Relaxed structures: PtPd3Ni2Si3

A uniaxial stress strained PtPd3Ni2Si3 along [001]. Positive strain is tensile. Indices refer to the conventional cell of the ordered crystal (Amm2). On the hexagonal axes of the simpler crystal in which Ni and Pt aren't told apart, [001] is of the type <11-20>. The atoms and the rest of the lattice relaxed, so that the only stress is the imposed one.

PtPd3Ni2Si3 (Amm2), -2% uniaxial strain along [001], relaxed in PBEsol (VASP):
{"group": "Amm2", "cell": {"a": 3.57, "b": 10.605, "c": 6.147}, "sites": [["Ni", "4d", 0, 0.1273, 0.872], ["Pd", "2b", 0.5, 0, 0.6118], ["Pd", "4e", 0.5, 0.2079, 0.1884], ["Pt", "2a", 0, 0, 0.2593], ["Si", "2b", 0.5, 0, 0.9939], ["Si", "4d", 0, 0.1709, 0.5071]]}

PtPd3Ni2Si3 (Amm2), -1% uniaxial strain along [001], relaxed in PBEsol (VASP):
{"group": "Amm2", "cell": {"a": 3.545, "b": 10.59, "c": 6.21}, "sites": [["Ni", "4d", 0, 0.1277, 0.872], ["Pd", "2b", 0.5, 0, 0.6128], ["Pd", "4e", 0.5, 0.208, 0.1875], ["Pt", "2a", 0, 0, 0.2595], ["Si", "2b", 0.5, 0, 0.9933], ["Si", "4d", 0, 0.1703, 0.5077]]}

PtPd3Ni2Si3 (Amm2), +1% uniaxial strain along [001], relaxed in PBEsol (VASP):
{"group": "Amm2", "cell": {"a": 3.5, "b": 10.558, "c": 6.335}, "sites": [["Ni", "4d", 0, 0.1284, 0.8722], ["Pd", "2b", 0.5, 0, 0.6148], ["Pd", "4e", 0.5, 0.2083, 0.1853], ["Pt", "2a", 0, 0, 0.2605], ["Si", "2b", 0.5, 0, 0.9928], ["Si", "4d", 0, 0.1692, 0.5083]]}

PtPd3Ni2Si3 (Amm2), +2% uniaxial strain along [001], relaxed in PBEsol (VASP):
{"group": "Amm2", "cell": {"a": 3.481, "b": 10.538, "c": 6.398}, "sites": [["Ni", "4d", 0, 0.1287, 0.8724], ["Pd", "2b", 0.5, 0, 0.6159], ["Pd", "4e", 0.5, 0.2085, 0.1842], ["Pt", "2a", 0, 0, 0.2612], ["Si", "2b", 0.5, 0, 0.9928], ["Si", "4d", 0, 0.1687, 0.5085]]}

PtPd3Ni2Si3 (Amm2), +2% uniaxial strain along [001], other dimensions held, relaxed in PBEsol (VASP):
{"group": "Amm2", "cell": {"a": 3.521, "b": 10.576, "c": 6.398}, "sites": [["Ni", "4d", 0, 0.1285, 0.8727], ["Pd", "2b", 0.5, 0, 0.616], ["Pd", "4e", 0.5, 0.2088, 0.1831], ["Pt", "2a", 0, 0, 0.2612], ["Si", "2b", 0.5, 0, 0.9936], ["Si", "4d", 0, 0.1687, 0.5088]]}
